Relaxed structures: CuAsSe2

Films of CuAsSe2 with (100) faces were cut to different thicknesses. Each has the bulk's composition, and bare surfaces. Indices refer to the conventional cell of the ordered crystal (Pna21). The in-plane lattice was held at the bulk's, and all atoms relaxed.

CuAsSe2 (Pna21), relaxed in PBEsol:
{"group": "Pna2_1", "cell": {"a": 7.634, "b": 7.611, "c": 6.052}, "sites": [["As", "4a", 0.136, 0.4143, 0.0095], ["Cu", "4a", 0.0691, 0.8716, 0.0001], ["Se", "4a", 0.0339, 0.8439, 0.6132], ["Se", "4a", 0.1318, 0.3512, 0.6103]]}

CuAsSe2 (Pna21), relaxed in r2SCAN+D3(BJ):
{"group": "Pna2_1", "cell": {"a": 7.587, "b": 7.756, "c": 6.143}, "sites": [["As", "4a", 0.1436, 0.4026, 0.9994], ["Cu", "4a", 0.0556, 0.8708, 0.0009], ["Se", "4a", 0.0326, 0.8444, 0.6166], ["Se", "4a", 0.1447, 0.3462, 0.6162]]}

CuAsSe2 (Pna21), relaxed in HSE06:
{"group": "Pna2_1", "cell": {"a": 7.496, "b": 8.258, "c": 6.287}, "sites": [["As", "4a", 0.148, 0.382, 0.9919], ["Cu", "4a", 0.0479, 0.8714, 0.0008], ["Se", "4a", 0.0305, 0.851, 0.6156], ["Se", "4a", 0.1503, 0.336, 0.6248]]}

The (100) surface of CuAsSe2 (Pna21), 3.8 Å film, relaxed in r2SCAN:
8
Lattice="8.0491 0 0 0 6.2519 0 0 0 15.0791" pbc="T T F"
Se 4.93 0.799 6.84
As 5.133 3.302 6.82
Se 1.061 0.688 6.856
Cu 6.97 6.046 7.51
Cu 1.079 2.92 7.569
Se 6.988 3.814 8.223
Se 3.119 3.925 8.239
As 2.916 0.176 8.259

The (100) surface of CuAsSe2 (Pna21), 3.8 Å film, relaxed in PBEsol:
8
Lattice="7.6136 0 0 0 6.0534 0 0 0 15.0791" pbc="T T F"
Se 0.847 0.63 6.629
Se 4.554 0.782 6.634
As 4.959 3.353 6.949
Cu 6.438 5.726 7.427
Cu 1.176 2.699 7.652
As 2.655 0.326 8.13
Se 3.06 3.808 8.445
Se 6.767 3.657 8.45

The (100) surface of CuAsSe2 (Pna21), 3.8 Å film, relaxed in HSE06:
8
Lattice="8.2605 0 0 0 6.2889 0 0 0 15.0791" pbc="T T F"
Se 1.21 0.688 6.849
As 5.215 3.301 6.814
Se 5.078 0.824 6.94
Cu 0.96 2.941 7.545
Cu 7.3 6.086 7.534
Se 3.183 3.969 8.139
Se 7.05 3.833 8.23
As 3.046 0.157 8.265

The (100) surface of CuAsSe2 (Pna21), 7.6 Å film, relaxed in r2SCAN:
16
Lattice="8.0491 0 0 0 6.2519 0 0 0 18.892" pbc="T T F"
Se 5.445 0.949 6.61
As 5.111 3.202 6.706
Se 1.037 0.56 7.082
Cu 0.852 2.778 7.731
Se 6.905 3.961 8.142
As 3.002 0.023 8.249
Cu 6.978 0.137 8.226
Se 2.866 3.808 8.362
Se 6.891 0.682 10.53
As 7.026 3.148 10.643
Cu 2.954 3.263 10.666
Se 2.88 0.835 10.75
Cu 4.876 5.904 11.161
Se 5.062 3.686 11.81
As 1.086 0.076 12.186
Se 1.421 4.075 12.282

The (100) surface of CuAsSe2 (Pna21), 7.6 Å film, relaxed in PBEsol:
16
Lattice="7.6136 0 0 0 6.0534 0 0 0 18.892" pbc="T T F"
Se 0.901 0.526 6.393
Se 4.782 0.769 6.813
As 4.672 3.21 6.791
Cu 1.13 2.517 7.57
Se 6.718 3.758 7.861
Cu 6.759 0.106 7.974
As 2.589 0.353 8.037
Se 2.904 3.689 8.574
Se 6.711 0.663 10.318
Cu 2.952 3.133 10.918
As 6.396 3.379 10.855
Se 2.912 0.732 11.031
Cu 4.937 5.544 11.322
As 0.865 0.183 12.101
Se 0.976 3.796 12.079
Se 4.707 3.552 12.499

The (100) surface of CuAsSe2 (Pna21), 7.6 Å film, relaxed in HSE06:
16
Lattice="8.2605 0 0 0 6.2889 0 0 0 18.892" pbc="T T F"
Se 5.628 1.006 6.657
As 5.332 3.237 6.784
Se 0.998 0.527 7.117
Cu 0.873 2.787 7.745
As 3.013 0.008 8.173
Se 2.961 3.853 8.248
Cu 7.146 0.144 8.317
Se 7.091 3.948 8.286
Se 7.092 0.708 10.644
Se 2.961 0.804 10.607
Cu 3.015 3.288 10.575
As 7.143 3.153 10.719
Cu 5.004 5.931 11.147
Se 5.128 3.672 11.775
As 1.202 0.092 12.108
Se 1.498 4.15 12.235

The (100) surface of CuAsSe2 (Pna21), 11.4 Å film, relaxed in r2SCAN (doubtful: the cell's symmetry or starting geometry may have kept it from a lower structure):
24
Lattice="8.0491 0 0 0 6.2519 0 0 0 22.705" pbc="T T F"
Se 8.021 0.62 6.514
As 3.929 3.184 6.963
Se 3.942 0.768 7.105
Cu 0.432 2.599 7.694
Se 6.133 3.873 7.908
Cu 6.143 0.044 8.058
As 1.638 0.357 8.187
Se 2.207 3.811 8.663
Se 6.817 0.831 10.262
As 6.838 3.263 10.32
Cu 2.843 3.075 10.934
Se 3.039 0.705 11.008
Se 5.01 3.831 11.697
Cu 5.207 6.201 11.771
As 1.211 0.137 12.385
Se 1.232 3.957 12.443
Se 5.842 0.686 14.042
As 6.411 3.483 14.518
Cu 1.906 3.17 14.647
Se 1.916 0.747 14.797
Cu 7.618 5.725 15.011
Se 4.107 3.894 15.6
As 4.12 0.058 15.742
Se 0.028 3.746 16.191

The (100) surface of CuAsSe2 (Pna21), 11.4 Å film, relaxed in PBEsol:
24
Lattice="7.6136 0 0 0 6.0534 0 0 0 22.705" pbc="T T F"
Se 0.001 0.53 6.334
As 3.609 3.135 6.935
Se 3.797 0.722 7.083
Cu 0.076 2.467 7.655
Cu 5.958 0.162 8.044
Se 5.701 3.798 8.01
As 1.509 0.308 8.164
Se 1.879 3.641 8.667
Se 6.641 0.774 10.299
As 6.548 3.299 10.518
Se 2.953 0.608 10.815
Cu 2.588 2.949 10.88
Cu 5.025 5.975 11.825
Se 4.661 3.634 11.89
As 1.066 0.272 12.187
Se 0.972 3.8 12.406
Se 5.734 0.614 14.038
As 6.104 3.335 14.541
Se 1.912 0.772 14.695
Cu 1.656 3.189 14.661
Cu 7.538 5.494 15.05
Se 3.817 3.748 15.622
As 4.005 0.108 15.77
Se 7.612 3.557 16.371

The (100) surface of CuAsSe2 (Pna21), 11.4 Å film, relaxed in r2SCAN+D3(BJ):
24
Lattice="7.7546 0 0 0 6.1426 0 0 0 22.705" pbc="T T F"
Se 7.714 0.58 6.4
As 3.757 3.163 6.909
Se 3.823 0.746 7.055
Cu 0.261 2.563 7.629
Se 5.873 3.815 7.958
Cu 5.967 0.091 8.065
As 1.548 0.356 8.136
Se 2.053 3.738 8.629
Se 6.66 0.785 10.299
As 6.652 3.248 10.435
Se 2.947 0.637 10.91
Cu 2.693 3.002 10.864
Se 4.808 3.708 11.795
Cu 5.061 6.073 11.841
As 1.102 0.177 12.27
Se 1.094 3.856 12.406
Se 5.701 0.667 14.076
Cu 1.787 3.162 14.64
As 6.207 3.427 14.569
Se 1.882 0.744 14.747
Cu 7.493 5.634 15.076
Se 3.931 3.817 15.65
As 3.997 0.091 15.796
Se 0.041 3.651 16.305
